Magnetic moments of Rb3Mn2NiF9 (P63/mmc)

The starting structure is that of CsNiF3 (P63/mmc), with the Ni on one of its sites replaced by Mn, and Cs replaced by Rb.

VASP relaxed the atoms and the lattice in PBE+U, with PBE PAW potentials (F, Mn_pv, Ni_pv, Rb_sv), a 520 eV cutoff, Gaussian smearing of 0.05 eV, U = 3.9 eV on Mn d, U = 6.2 eV on Ni d and 4×4×2 k-points along the computed cell's own vectors. r2SCAN was run once at that geometry, with no U, from the same starting spins. The spins are collinear and spin–orbit coupling is left out, so no moment has an orbital part. An atom's moment is the part within a sphere round it, so the atoms' moments needn't add up to the cell's. In a test, such moments on V to Ni lay typically 0.2 to 0.4 μB from measured ordered moments. In a test, a search of spin orders like the one below ended with antiparallel spins for three in four known antiferromagnets, and with parallel ones for seven in eight ferromagnets.

Computing times, on virtual CPUs of a shared Intel Xeon server
Method | k-points | Work | Runs | Total CPU time
PBE+U (VASP) | 4×4×2 | 1 cell of 30 atoms, relaxed | 6 | 6.4 h
r2SCAN (VASP) | 4×4×2 | 1 cell of 30 atoms, fixed geometry | 1 | 2.8 h
A total includes any relaxation, mostly from another method's geometry, and further runs for band edges, spin states, other properties or references, whose cells and meshes can differ.

The PBE+U formation energy is against the pure elements, each relaxed by the same method but with no U on Mn or Ni. It includes the fitted corrections of Wang et al. (2021) that the Materials Project uses: −0.462 eV for each F, −1.668 eV for each Mn and −2.541 eV for each Ni. In a test on known compounds, such values lay typically 0.05 eV per atom from measured enthalpies, and over 0.18 in one case of ten. It doesn't show whether the crystal is stable against other compounds.

The crystal is hexagonal (P63/mmc). Its 30-atom cell in JSON:
{"lattice_angstrom": [[6.0721, 0.0, 0.0], [-3.036, 5.2586, 0.0], [0.0, 0.0, 14.9082]], "species": ["F", "F", "F", "F", "F", "F", "F", "F", "F", "F", "F", "F", "F", "F", "F", "F", "F", "F", "Mn", "Mn", "Mn", "Mn", "Ni", "Ni", "Rb", "Rb", "Rb", "Rb", "Rb", "Rb"], "fractional": [[0.4851, 0.9703, 0.75], [0.0297, 0.5149, 0.75], [0.4851, 0.5149, 0.75], [0.5149, 0.0297, 0.25], [0.9703, 0.4851, 0.25], [0.5149, 0.4851, 0.25], [0.1609, 0.3218, 0.922], [0.6782, 0.8391, 0.922], [0.1609, 0.8391, 0.922], [0.8391, 0.6782, 0.078], [0.3218, 0.1609, 0.078], [0.8391, 0.1609, 0.078], [0.8391, 0.6782, 0.422], [0.3218, 0.1609, 0.422], [0.8391, 0.1609, 0.422], [0.1609, 0.3218, 0.578], [0.6782, 0.8391, 0.578], [0.1609, 0.8391, 0.578], [0.6667, 0.3333, 0.1511], [0.3333, 0.6667, 0.8489], [0.3333, 0.6667, 0.6511], [0.6667, 0.3333, 0.3489], [0.0, 0.0, 0.0], [0.0, 0.0, 0.5], [0.0, 0.0, 0.75], [0.0, 0.0, 0.25], [0.6667, 0.3333, 0.9028], [0.3333, 0.6667, 0.0972], [0.3333, 0.6667, 0.4028], [0.6667, 0.3333, 0.5972]]}

Spin moments in μB, in the same order of atoms:
PBE+U: 0.00 0.00 0.00 0.00 0.00 0.00 0.00 0.00 0.00 0.00 0.00 0.00 0.00 0.00 0.00 0.00 0.00 0.00 4.65 4.65 −4.65 −4.65 −1.82 1.82 0.00 0.00 0.00 0.00 0.00 0.00
r2SCAN: 0.00 0.00 0.00 0.00 0.00 0.00 0.00 0.00 0.00 0.00 0.00 0.00 0.00 0.00 0.00 0.00 0.00 0.00 4.58 4.58 −4.58 −4.58 −1.72 1.72 0.00 0.00 0.00 0.00 0.00 0.00

Property | Method and value
Net spin moment of the 30-atom cell | PBE+U gives 0.00 μB, r2SCAN gives 0.00 μB
Formation energy | PBE+U gives −2.888 eV/atom
Volume | PBE+U gives 15.87 Å³ per atom

In PBE+U the state given has antiparallel spins that cancel, and a gap at the computed k-points. Its spins started with sizes of 5 μB on Mn and 3 μB on Ni. The crystal was first relaxed from a start with parallel spins, and two other patterns of signs were then tried at that geometry. The lower lay 26 meV per atom of Mn or Ni below the first state, so it was relaxed in its turn and is the one given. The first had parallel spins, with a net moment of 24.00 μB for this cell. An order that wasn't tried may lie lower. The relaxation kept the symmetry of the atoms and their starting spins. Any distortions of under 0.02 Å were then averaged out.